Relaxed structures: La2RhAu3Zn4

One point defect at a time was put into La2RhAu3Zn4: Zn-on-Au antisite (4-fold site); La-on-Au antisite (4-fold site). The perfect cell has 30 atoms. Its lattice was held, and the atoms relaxed.

A neutral Zn-on-Au antisite (4-fold site) in La2RhAu3Zn4 (P-4m2), 30-atom cell, relaxed in r2SCAN:
30
Lattice="4.2718 4.2718 0 8.5437 -4.2718 0 0 0 -10.9627" pbc="T T T"
Zn 2.135 -0.002 -9.834
Zn 6.494 -0.131 -9.489
Zn 10.592 0.128 -9.489
La 4.271 2.134 -8.57
La 8.563 -2.172 -8.237
La 4.251 -2.104 -8.236
Au 2.135 -0.002 -7.211
Au 10.74 -0.07 -6.927
Au 6.346 0.066 -6.926
Zn 6.407 -2.138 -5.486
Zn 8.543 -0.002 -5.486
Zn 4.157 0.112 -5.486
Zn 2.25 2.019 -5.486
Zn 6.292 2.249 -5.486
Zn 4.385 4.156 -5.486
Au 8.611 -2.199 -4.046
Au 4.203 -2.077 -4.047
Au 4.271 2.134 -3.762
La 6.373 0.018 -2.737
La 10.713 -0.022 -2.735
La 2.135 -0.002 -2.403
Zn 8.413 -2.051 -1.483
Zn 8.672 2.047 -1.484
Zn 4.271 2.134 -1.138
Rh 8.377 -4.108 -0.005
Zn 6.406 -2.137 -0.005
Au 10.522 -1.981 -0.005
Rh 4.438 -0.169 -0.005
Rh 8.543 -0.002 -0.005
Au 6.563 1.977 -0.005

A neutral Zn-on-Au antisite (4-fold site) in La2RhAu3Zn4 (P-4m2), 30-atom cell, relaxed in PBEsol:
30
Lattice="4.2159 4.2159 0 8.4319 -4.2159 0 0 0 -10.9548" pbc="T T T"
Zn 2.108 -0.002 -9.815
Zn 6.414 -0.132 -9.456
Zn 10.448 0.129 -9.458
La 4.215 2.106 -8.595
La 4.191 -2.076 -8.216
La 8.455 -2.144 -8.22
Au 2.107 -0.001 -7.223
Au 10.604 -0.073 -6.929
Au 6.259 0.068 -6.926
Zn 6.324 -2.111 -5.482
Zn 8.432 -0.003 -5.482
Zn 4.099 0.114 -5.482
Zn 2.224 1.989 -5.482
Zn 6.205 2.224 -5.482
Zn 4.329 4.1 -5.482
Au 8.502 -2.174 -4.035
Au 4.145 -2.046 -4.038
Au 4.214 2.107 -3.741
La 6.289 0.022 -2.748
La 10.573 -0.026 -2.745
La 2.107 -0.002 -2.37
Zn 8.3 -2.019 -1.506
Zn 8.561 2.015 -1.508
Zn 4.216 2.105 -1.15
Rh 8.257 -4.044 -0.005
Zn 6.322 -2.109 -0.005
Au 10.38 -1.951 -0.005
Rh 4.39 -0.177 -0.005
Rh 8.431 -0.002 -0.005
Au 6.483 1.946 -0.005

A neutral La-on-Au antisite (4-fold site) in La2RhAu3Zn4 (P-4m2), 30-atom cell, relaxed in r2SCAN:
{"group": "C222", "cell": {"a": 6.041, "b": 18.124, "c": 10.963}, "sites": [["Au", "4g", 0, 0.3476, 0], ["Au", "4k", 0.25, 0.25, 0.6626], ["Au", "8l", 0.2485, 0.4093, 0.3826], ["La", "2a", 0, 0, 0], ["La", "4k", 0.25, 0.25, 0.2173], ["La", "8l", 0.2382, 0.0889, 0.7351], ["Rh", "2b", 0, 0.5, 0], ["Rh", "4g", 0, 0.1458, 0], ["Zn", "2c", 0, 0.5, 0.5], ["Zn", "2d", 0, 0, 0.5], ["Zn", "4h", 0, 0.1804, 0.5], ["Zn", "4h", 0, 0.3198, 0.5], ["Zn", "4k", 0.25, 0.25, 0.903], ["Zn", "8l", 0.2144, 0.4204, 0.1575]]}

A neutral La-on-Au antisite (4-fold site) in La2RhAu3Zn4 (P-4m2), 30-atom cell, relaxed in PBEsol:
{"group": "C222", "cell": {"a": 5.962, "b": 17.887, "c": 10.955}, "sites": [["Au", "4g", 0, 0.3473, 0], ["Au", "4k", 0.25, 0.25, 0.6632], ["Au", "8l", 0.2485, 0.4094, 0.3809], ["La", "2a", 0, 0, 0], ["La", "4k", 0.25, 0.25, 0.2156], ["La", "8l", 0.2391, 0.0883, 0.7353], ["Rh", "2b", 0, 0.5, 0], ["Rh", "4g", 0, 0.1466, 0], ["Zn", "2c", 0, 0.5, 0.5], ["Zn", "2d", 0, 0, 0.5], ["Zn", "4h", 0, 0.18, 0.5], ["Zn", "4h", 0, 0.32, 0.5], ["Zn", "4k", 0.25, 0.25, 0.9006], ["Zn", "8l", 0.2156, 0.4203, 0.1573]]}
